Relaxed structures: InSiTe3

In InSiTe3, one In atom in 6 was replaced by Co, Mo or Au. All runs used one cell of 30 atoms, in which the atoms and the lattice relaxed.

Co substituting for In in InSiTe3 (P-31m), 1 in 6, relaxed in r2SCAN+rVV10 (VASP):
{"group": "R32", "cell": {"a": 12.143, "c": 21.748}, "sites": [["Co", "3b", 0, 0, 0.5], ["In", "6c", 0, 0, 0.1663], ["In", "9e", 0, 0.3376, 0.5], ["Si", "18f", 0.0012, 0.6726, 0.5529], ["Te", "18f", 0.093, 0.197, 0.4228], ["Te", "18f", 0.1054, 0.8875, 0.7446], ["Te", "18f", 0.1059, 0.2188, 0.0784]]}

Co substituting for In in InSiTe3 (P-31m), 1 in 6, relaxed in rev-vdW-DF2 (VASP):
{"group": "R32", "cell": {"a": 12.195, "c": 21.449}, "sites": [["Co", "3b", 0, 0, 0.5], ["In", "6c", 0, 0, 0.1656], ["In", "9e", 0, 0.3396, 0.5], ["Si", "18f", 0.0011, 0.6732, 0.554], ["Te", "18f", 0.0907, 0.1948, 0.4219], ["Te", "18f", 0.1038, 0.8875, 0.7422], ["Te", "18f", 0.1057, 0.2185, 0.0756]]}

Mo substituting for In in InSiTe3 (P-31m), 1 in 6, spin-polarized, relaxed in r2SCAN+rVV10 (VASP):
{"group": "R32", "cell": {"a": 12.232, "c": 21.686}, "sites": [["In", "6c", 0, 0, 0.333], ["In", "9d", 0, 0.3355, 0], ["Mo", "3a", 0, 0, 0], ["Si", "18f", 0.0008, 0.6687, 0.0531], ["Te", "18f", 0.1014, 0.2099, 0.9173], ["Te", "18f", 0.1069, 0.2194, 0.5789], ["Te", "18f", 0.1095, 0.8901, 0.245]]}

Mo substituting for In in InSiTe3 (P-31m), 1 in 6, spin-polarized, relaxed in rev-vdW-DF2 (VASP):
{"group": "R32", "cell": {"a": 12.302, "c": 21.183}, "sites": [["In", "6c", 0, 0, 0.3337], ["In", "9d", 0, 0.3368, 0], ["Mo", "3a", 0, 0, 0], ["Si", "18f", 0.0006, 0.6686, 0.0548], ["Te", "18f", 0.0997, 0.2059, 0.9163], ["Te", "18f", 0.1072, 0.2188, 0.5748], ["Te", "18f", 0.1073, 0.89, 0.2415]]}

Au substituting for In in InSiTe3 (P-31m), 1 in 6, relaxed in r2SCAN+rVV10 (VASP):
{"group": "C2", "cell": {"a": 16.027, "b": 12.157, "c": 10.128, "beta": 109.33}, "sites": [["Au", "2b", 0, 0.6633, 0.5], ["In", "2b", 0, 0.0026, 0.5], ["In", "4c", 0.1626, 0.5033, 0.8392], ["In", "4c", 0.1659, 0.1667, 0.834], ["Si", "4c", 0.0529, 0.3356, 0.4459], ["Si", "4c", 0.1104, 0.8329, 0.8925], ["Si", "4c", 0.2142, 0.8304, 0.7794], ["Te", "4c", 0.0189, 0.6631, 0.8213], ["Te", "4c", 0.0211, 0.0042, 0.81], ["Te", "4c", 0.0226, 0.333, 0.8139], ["Te", "4c", 0.1313, 0.8237, 0.5192], ["Te", "4c", 0.1378, 0.5115, 0.5301], ["Te", "4c", 0.1459, 0.1663, 0.526], ["Te", "4c", 0.1913, 0.1635, 0.1416], ["Te", "4c", 0.1929, 0.5005, 0.1506], ["Te", "4c", 0.1955, 0.8365, 0.151]]}

Au substituting for In in InSiTe3 (P-31m), 1 in 6, relaxed in rev-vdW-DF2 (VASP):
{"group": "C2", "cell": {"a": 15.875, "b": 12.219, "c": 10.035, "beta": 108.25}, "sites": [["Au", "2a", 0, 0.9972, 0], ["In", "2a", 0, 0.3365, 0], ["In", "4c", 0.1622, 0.8361, 0.3403], ["In", "4c", 0.1656, 0.5008, 0.3344], ["Si", "4c", 0.0542, 0.6695, 0.9448], ["Si", "4c", 0.1089, 0.1667, 0.3935], ["Si", "4c", 0.2146, 0.164, 0.2772], ["Te", "4c", 0.0153, 0.9967, 0.3209], ["Te", "4c", 0.0185, 0.3385, 0.3128], ["Te", "4c", 0.0199, 0.6664, 0.3177], ["Te", "4c", 0.1329, 0.1578, 0.0148], ["Te", "4c", 0.1404, 0.8452, 0.029], ["Te", "4c", 0.1485, 0.5, 0.024], ["Te", "4c", 0.1897, 0.4966, 0.6451], ["Te", "4c", 0.1912, 0.8345, 0.6539], ["Te", "4c", 0.193, 0.1698, 0.6543]]}
